Relaxed structures: PdAuSn8

Biaxial strain was applied to PdAuSn8 in the (010) plane. Positive strain is tensile. Indices refer to the conventional cell of the ordered crystal (C222). The atoms and the rest of the lattice relaxed, so that the only stress is the imposed one.

PdAuSn8 (C222), relaxed in rSCAN (VASP):
{"group": "C222", "cell": {"a": 6.504, "b": 11.627, "c": 6.542}, "sites": [["Au", "2c", 0, 0.5, 0.5], ["Pd", "2a", 0, 0, 0], ["Sn", "8l", 0.1592, 0.1284, 0.673], ["Sn", "8l", 0.1711, 0.374, 0.161]]}

PdAuSn8 (C222), -1.6% biaxial strain in the (010) plane, relaxed in PBEsol (GPAW):
{"group": "C222", "cell": {"a": 6.352, "b": 11.722, "c": 6.384}, "sites": [["Au", "2c", 0, 0.5, 0.5], ["Pd", "2a", 0, 0, 0], ["Sn", "8l", 0.1612, 0.1311, 0.6758], ["Sn", "8l", 0.1722, 0.371, 0.1649]]}

PdAuSn8 (C222), -1.6% biaxial strain in the (010) plane, relaxed in rSCAN (VASP):
{"group": "C222", "cell": {"a": 6.402, "b": 11.866, "c": 6.437}, "sites": [["Au", "2c", 0, 0.5, 0.5], ["Pd", "2a", 0, 0, 0], ["Sn", "8l", 0.1633, 0.1306, 0.6757], ["Sn", "8l", 0.1745, 0.3714, 0.1644]]}

PdAuSn8 (C222), -0.8% biaxial strain in the (010) plane, relaxed in PBEsol (GPAW):
{"group": "C222", "cell": {"a": 6.403, "b": 11.589, "c": 6.436}, "sites": [["Au", "2c", 0, 0.5, 0.5], ["Pd", "2a", 0, 0, 0], ["Sn", "8l", 0.1588, 0.1301, 0.6743], ["Sn", "8l", 0.1702, 0.3722, 0.163]]}

PdAuSn8 (C222), -0.8% biaxial strain in the (010) plane, relaxed in rSCAN (VASP):
{"group": "C222", "cell": {"a": 6.454, "b": 11.735, "c": 6.489}, "sites": [["Au", "2c", 0, 0.5, 0.5], ["Pd", "2a", 0, 0, 0], ["Sn", "8l", 0.161, 0.1294, 0.6741], ["Sn", "8l", 0.1725, 0.3728, 0.1624]]}

PdAuSn8 (C222), +0.8% biaxial strain in the (010) plane, relaxed in PBEsol (GPAW):
{"group": "C222", "cell": {"a": 6.507, "b": 11.402, "c": 6.539}, "sites": [["Au", "2c", 0, 0.5, 0.5], ["Pd", "2a", 0, 0, 0], ["Sn", "8l", 0.1561, 0.1286, 0.6731], ["Sn", "8l", 0.1681, 0.3741, 0.1613]]}

PdAuSn8 (C222), +0.8% biaxial strain in the (010) plane, relaxed in rSCAN (VASP):
{"group": "C222", "cell": {"a": 6.558, "b": 11.539, "c": 6.594}, "sites": [["Au", "2c", 0, 0.5, 0.5], ["Pd", "2a", 0, 0, 0], ["Sn", "8l", 0.1579, 0.1276, 0.6723], ["Sn", "8l", 0.1702, 0.375, 0.1602]]}

PdAuSn8 (C222), +1.6% biaxial strain in the (010) plane, relaxed in PBEsol (GPAW):
{"group": "C222", "cell": {"a": 6.558, "b": 11.323, "c": 6.591}, "sites": [["Au", "2d", 0, 0, 0.5], ["Pd", "2b", 0, 0.5, 0], ["Sn", "8l", 0.1548, 0.3719, 0.3273], ["Sn", "8l", 0.1673, 0.1252, 0.8392]]}

PdAuSn8 (C222), +1.6% biaxial strain in the (010) plane, relaxed in rSCAN (VASP):
{"group": "C222", "cell": {"a": 6.61, "b": 11.467, "c": 6.646}, "sites": [["Au", "2c", 0, 0.5, 0.5], ["Pd", "2a", 0, 0, 0], ["Sn", "8l", 0.1568, 0.127, 0.6718], ["Sn", "8l", 0.1694, 0.3758, 0.1596]]}

PdAuSn8 (C222), +1.6% biaxial strain in the (010) plane, other dimensions held, relaxed in PBEsol (GPAW):
{"group": "C222", "cell": {"a": 6.558, "b": 11.49, "c": 6.591}, "sites": [["Au", "2c", 0, 0.5, 0.5], ["Pd", "2a", 0, 0, 0], ["Sn", "8l", 0.1567, 0.1276, 0.6733], ["Sn", "8l", 0.1689, 0.3749, 0.1612]]}

PdAuSn8 (C222), +1.6% biaxial strain in the (010) plane, other dimensions held, relaxed in rSCAN (VASP):
{"group": "C222", "cell": {"a": 6.61, "b": 11.623, "c": 6.646}, "sites": [["Au", "2c", 0, 0.5, 0.5], ["Pd", "2a", 0, 0, 0], ["Sn", "8l", 0.1584, 0.1265, 0.6723], ["Sn", "8l", 0.1708, 0.3759, 0.1598]]}
